Relaxed structures: FeGe2

In FeGe2, one Fe atom in 8 was replaced by Zr, Rh or Hf. All runs used one cell of 24 atoms, in which the atoms and the lattice relaxed.

Zr substituting for Fe in FeGe2 (I4/mcm), 1 in 8, spin-polarized, relaxed in PBEsol:
{"group": "I422", "cell": {"a": 8.34, "c": 10.036}, "sites": [["Fe", "2b", 0, 0, 0.5], ["Fe", "4c", 0, 0.5, 0], ["Fe", "4d", 0, 0.5, 0.25], ["Fe", "4e", 0, 0, 0.2568], ["Ge", "16k", 0.0927, 0.2495, 0.3745], ["Ge", "16k", 0.0969, 0.261, 0.8596], ["Zr", "2a", 0, 0, 0]]}

Rh substituting for Fe in FeGe2 (I4/mcm), 1 in 8, spin-polarized, relaxed in PBEsol:
{"group": "I422", "cell": {"a": 8.228, "c": 9.902}, "sites": [["Fe", "2b", 0, 0, 0.5], ["Fe", "4c", 0, 0.5, 0], ["Fe", "4d", 0, 0.5, 0.25], ["Fe", "4e", 0, 0, 0.2624], ["Ge", "16k", 0.0923, 0.2504, 0.8678], ["Ge", "16k", 0.0951, 0.2515, 0.3765], ["Rh", "2a", 0, 0, 0]]}

Hf substituting for Fe in FeGe2 (I4/mcm), 1 in 8, spin-polarized, relaxed in PBEsol:
{"group": "I422", "cell": {"a": 8.334, "c": 10.011}, "sites": [["Fe", "2b", 0, 0, 0.5], ["Fe", "4c", 0, 0.5, 0], ["Fe", "4d", 0, 0.5, 0.25], ["Fe", "4e", 0, 0, 0.2555], ["Ge", "16k", 0.0926, 0.2491, 0.3742], ["Ge", "16k", 0.097, 0.2607, 0.8609], ["Hf", "2a", 0, 0, 0]]}
